Relaxed structures: Sr2Cu3ZnSn4

In Sr2Cu3ZnSn4, one Sn atom in 12 (site 1 of 3) was replaced by Al, In or Bi. All runs used one cell of 30 atoms, in which the atoms and the lattice relaxed.

Sr2Cu3ZnSn4 (C222), relaxed in r2SCAN:
{"group": "C222", "cell": {"a": 6.338, "b": 6.346, "c": 11.165}, "sites": [["Cu", "2a", 0, 0, 0], ["Cu", "4k", 0.25, 0.25, 0.6347], ["Sn", "2c", 0, 0.5, 0.5], ["Sn", "2d", 0, 0, 0.5], ["Sn", "4k", 0.25, 0.25, 0.8673], ["Sr", "4k", 0.25, 0.25, 0.245], ["Zn", "2b", 0, 0.5, 0]]}

Sr2Cu3ZnSn4 (C222), relaxed in PBEsol:
{"group": "C222", "cell": {"a": 6.286, "b": 6.295, "c": 11.048}, "sites": [["Cu", "2a", 0, 0, 0], ["Cu", "4k", 0.25, 0.25, 0.6348], ["Sn", "2c", 0, 0.5, 0.5], ["Sn", "2d", 0, 0, 0.5], ["Sn", "4k", 0.25, 0.25, 0.867], ["Sr", "4k", 0.25, 0.25, 0.2447], ["Zn", "2b", 0, 0.5, 0]]}

Sr2Cu3ZnSn4 (C222), relaxed in HSE06:
{"group": "C222", "cell": {"a": 6.34, "b": 6.351, "c": 11.345}, "sites": [["Cu", "2a", 0, 0, 0], ["Cu", "4k", 0.25, 0.25, 0.6371], ["Sn", "2c", 0, 0.5, 0.5], ["Sn", "2d", 0, 0, 0.5], ["Sn", "4k", 0.25, 0.25, 0.8673], ["Sr", "4k", 0.25, 0.25, 0.2442], ["Zn", "2b", 0, 0.5, 0]]}

Al substituting for Sn (site 1 of 3) in Sr2Cu3ZnSn4 (C222), 1 in 12, relaxed in r2SCAN:
{"group": "C222", "cell": {"a": 6.317, "b": 18.89, "c": 11.151}, "sites": [["Al", "2c", 0, 0.5, 0.5], ["Cu", "2a", 0, 0, 0], ["Cu", "4g", 0, 0.3333, 0], ["Cu", "4k", 0.25, 0.25, 0.3676], ["Cu", "8l", 0.2415, 0.421, 0.6321], ["Sn", "2d", 0, 0, 0.5], ["Sn", "4h", 0, 0.166, 0.5], ["Sn", "4h", 0, 0.3375, 0.5], ["Sn", "4k", 0.25, 0.25, 0.1342], ["Sn", "8l", 0.25, 0.4169, 0.8659], ["Sr", "4k", 0.25, 0.25, 0.7513], ["Sr", "8l", 0.2494, 0.0833, 0.2468], ["Zn", "2b", 0, 0.5, 0], ["Zn", "4g", 0, 0.167, 0]]}

Al substituting for Sn (site 1 of 3) in Sr2Cu3ZnSn4 (C222), 1 in 12, relaxed in PBEsol:
{"group": "C222", "cell": {"a": 6.263, "b": 18.734, "c": 11.039}, "sites": [["Al", "2c", 0, 0.5, 0.5], ["Cu", "2a", 0, 0, 0], ["Cu", "4g", 0, 0.3334, 0], ["Cu", "4k", 0.25, 0.25, 0.3673], ["Cu", "8l", 0.2415, 0.4209, 0.6323], ["Sn", "2d", 0, 0, 0.5], ["Sn", "4h", 0, 0.166, 0.5], ["Sn", "4h", 0, 0.3372, 0.5], ["Sn", "4k", 0.25, 0.25, 0.1346], ["Sn", "8l", 0.25, 0.4168, 0.8654], ["Sr", "4k", 0.25, 0.25, 0.7516], ["Sr", "8l", 0.2495, 0.0833, 0.2468], ["Zn", "2b", 0, 0.5, 0], ["Zn", "4g", 0, 0.1669, 0]]}

Al substituting for Sn (site 1 of 3) in Sr2Cu3ZnSn4 (C222), 1 in 12, relaxed in HSE06:
{"group": "C222", "cell": {"a": 6.328, "b": 18.922, "c": 11.308}, "sites": [["Al", "2c", 0, 0.5, 0.5], ["Cu", "2a", 0, 0, 0], ["Cu", "4g", 0, 0.3335, 0], ["Cu", "4k", 0.25, 0.25, 0.365], ["Cu", "8l", 0.2418, 0.4208, 0.634], ["Sn", "2d", 0, 0, 0.5], ["Sn", "4h", 0, 0.1663, 0.5], ["Sn", "4h", 0, 0.3375, 0.5], ["Sn", "4k", 0.25, 0.25, 0.1339], ["Sn", "8l", 0.25, 0.417, 0.8658], ["Sr", "4k", 0.25, 0.25, 0.7515], ["Sr", "8l", 0.2488, 0.0835, 0.2466], ["Zn", "2b", 0, 0.5, 0], ["Zn", "4g", 0, 0.1669, 0]]}

In substituting for Sn (site 1 of 3) in Sr2Cu3ZnSn4 (C222), 1 in 12, relaxed in r2SCAN:
{"group": "C222", "cell": {"a": 6.352, "b": 18.992, "c": 11.169}, "sites": [["Cu", "2a", 0, 0, 0], ["Cu", "4g", 0, 0.3331, 0], ["Cu", "4k", 0.25, 0.25, 0.3662], ["Cu", "8l", 0.2469, 0.0838, 0.6351], ["In", "2c", 0, 0.5, 0.5], ["Sn", "2d", 0, 0, 0.5], ["Sn", "4h", 0, 0.1671, 0.5], ["Sn", "4h", 0, 0.3351, 0.5], ["Sn", "4k", 0.25, 0.25, 0.1336], ["Sn", "8l", 0.2498, 0.0833, 0.8673], ["Sr", "4k", 0.25, 0.25, 0.7533], ["Sr", "8l", 0.2494, 0.0835, 0.2453], ["Zn", "2b", 0, 0.5, 0], ["Zn", "4g", 0, 0.1675, 0]]}

In substituting for Sn (site 1 of 3) in Sr2Cu3ZnSn4 (C222), 1 in 12, relaxed in PBEsol:
{"group": "C222", "cell": {"a": 6.297, "b": 18.822, "c": 11.06}, "sites": [["Cu", "2a", 0, 0, 0], ["Cu", "4g", 0, 0.3328, 0], ["Cu", "4k", 0.25, 0.25, 0.3662], ["Cu", "8l", 0.247, 0.0837, 0.6355], ["In", "2c", 0, 0.5, 0.5], ["Sn", "2d", 0, 0, 0.5], ["Sn", "4h", 0, 0.167, 0.5], ["Sn", "4h", 0, 0.3351, 0.5], ["Sn", "4k", 0.25, 0.25, 0.1344], ["Sn", "8l", 0.2499, 0.0835, 0.8671], ["Sr", "4k", 0.25, 0.25, 0.7533], ["Sr", "8l", 0.2495, 0.0834, 0.245], ["Zn", "2b", 0, 0.5, 0], ["Zn", "4g", 0, 0.1677, 0]]}

In substituting for Sn (site 1 of 3) in Sr2Cu3ZnSn4 (C222), 1 in 12, relaxed in HSE06:
{"group": "C222", "cell": {"a": 6.363, "b": 19.026, "c": 11.333}, "sites": [["Cu", "2a", 0, 0, 0], ["Cu", "4g", 0, 0.3332, 0], ["Cu", "4k", 0.25, 0.25, 0.3636], ["Cu", "8l", 0.2466, 0.0841, 0.637], ["In", "2c", 0, 0.5, 0.5], ["Sn", "2d", 0, 0, 0.5], ["Sn", "4h", 0, 0.1673, 0.5], ["Sn", "4h", 0, 0.3349, 0.5], ["Sn", "4k", 0.25, 0.25, 0.1333], ["Sn", "8l", 0.2498, 0.0831, 0.8671], ["Sr", "4k", 0.25, 0.25, 0.7535], ["Sr", "8l", 0.249, 0.0837, 0.2449], ["Zn", "2b", 0, 0.5, 0], ["Zn", "4g", 0, 0.1675, 0]]}

Bi substituting for Sn (site 1 of 3) in Sr2Cu3ZnSn4 (C222), 1 in 12, relaxed in r2SCAN:
{"group": "C222", "cell": {"a": 6.39, "b": 19.221, "c": 11.102}, "sites": [["Bi", "2c", 0, 0.5, 0.5], ["Cu", "2a", 0, 0, 0], ["Cu", "4g", 0, 0.3339, 0], ["Cu", "4k", 0.25, 0.25, 0.3644], ["Cu", "8l", 0.2414, 0.0876, 0.6351], ["Sn", "2d", 0, 0, 0.5], ["Sn", "4h", 0, 0.169, 0.5], ["Sn", "4h", 0, 0.3305, 0.5], ["Sn", "4k", 0.25, 0.25, 0.1307], ["Sn", "8l", 0.2496, 0.4168, 0.8678], ["Sr", "4k", 0.25, 0.25, 0.7582], ["Sr", "8l", 0.249, 0.0838, 0.244], ["Zn", "2b", 0, 0.5, 0], ["Zn", "4g", 0, 0.1659, 0]]}

Bi substituting for Sn (site 1 of 3) in Sr2Cu3ZnSn4 (C222), 1 in 12, relaxed in PBEsol:
{"group": "C222", "cell": {"a": 6.343, "b": 19.072, "c": 10.982}, "sites": [["Bi", "2c", 0, 0.5, 0.5], ["Cu", "2a", 0, 0, 0], ["Cu", "4g", 0, 0.334, 0], ["Cu", "4k", 0.25, 0.25, 0.3643], ["Cu", "8l", 0.2417, 0.0873, 0.6351], ["Sn", "2d", 0, 0, 0.5], ["Sn", "4h", 0, 0.1689, 0.5], ["Sn", "4h", 0, 0.3308, 0.5], ["Sn", "4k", 0.25, 0.25, 0.1308], ["Sn", "8l", 0.2496, 0.4169, 0.8676], ["Sr", "4k", 0.25, 0.25, 0.7583], ["Sr", "8l", 0.2489, 0.0838, 0.2435], ["Zn", "2b", 0, 0.5, 0], ["Zn", "4g", 0, 0.1659, 0]]}

Bi substituting for Sn (site 1 of 3) in Sr2Cu3ZnSn4 (C222), 1 in 12, relaxed in HSE06:
{"group": "C222", "cell": {"a": 6.387, "b": 19.25, "c": 11.283}, "sites": [["Bi", "2c", 0, 0.5, 0.5], ["Cu", "2a", 0, 0, 0], ["Cu", "4g", 0, 0.3342, 0], ["Cu", "4k", 0.25, 0.25, 0.3615], ["Cu", "8l", 0.2413, 0.0876, 0.6375], ["Sn", "2d", 0, 0, 0.5], ["Sn", "4h", 0, 0.1693, 0.5], ["Sn", "4h", 0, 0.3302, 0.5], ["Sn", "4k", 0.25, 0.25, 0.1302], ["Sn", "8l", 0.2496, 0.4168, 0.8676], ["Sr", "4k", 0.25, 0.25, 0.7588], ["Sr", "8l", 0.2493, 0.0837, 0.2438], ["Zn", "2b", 0, 0.5, 0], ["Zn", "4g", 0, 0.1657, 0]]}
